Orthorhombic Na2CdSiO4 from first principles

The starting structure is that of LiAlO2 (P4_12_12), with Li replaced by Na and Al replaced by equal parts of Cd and Si in one ordered arrangement.

r2SCAN: meta-GGA DFT (VASP), gave the structure
HSE06@PBE: hybrid DFT (GPAW), at the r2SCAN geometry
PBEsol: plane-wave DFT (VASP), relaxed for itself

Computing times, on virtual CPUs of a shared Intel Xeon server
Method | k-points | One run
r2SCAN (VASP) | 5×5×4 | not given
PBEsol (VASP) | 5×5×4 | not given
LAK (VASP) | 5×5×4 | not given
HSE06@PBE (GPAW) | 3×3×2 | 3.2 min on 4 CPUs
One run is the wall time to compute the 16-atom cell from scratch, at fixed geometry with those k-points, plus any analysis of its bands, orbitals and charges, which differs between methods.

The crystal is orthorhombic (C2221). Its primitive cell in extended XYZ format, in Å:
16
Lattice="-4.0933 3.9073 0 4.0933 3.9073 0 0 0 -7.0629" pbc="T T T"
O -0.045 2.358 -0.397
O -2.773 3.432 -5.337
O 2.773 3.432 -5.257
O 2.773 4.383 -1.806
O -2.773 4.383 -1.725
O -0.045 5.457 -6.666
O 0.045 2.358 -3.135
O 0.045 5.457 -3.928
Na 1.589 3.907 0
Na 0 1.482 -5.297
Na -1.589 3.907 -3.531
Na 0 6.332 -1.766
Si 0 6.361 -5.297
Si 0 1.453 -1.766
Cd 1.576 3.907 -3.531
Cd -1.576 3.907 0

Na has 4 O at 2.21 to 2.36 Å; Cd has 4 O at 2.15 to 2.21 Å; Si has 4 O at 1.64 Å.

At 0 K, the machine-learned potential MACE-MPA-0 finds no imaginary vibration in a supercell of 64 atoms.

Property | r2SCAN | HSE06@PBE | PBEsol
Band gap (eV) | 2.99 | 4.08 | 2.45
Formation energy (eV/atom) | −2.242 | n/a | −2.069
Volume per atom (Å³) | 14.12 | n/a | 14.24
Harmonic-mean electron mass (m_e) | 0.447 | n/a | 0.427

In r2SCAN the gap is indirect; the valence edge is mainly O p.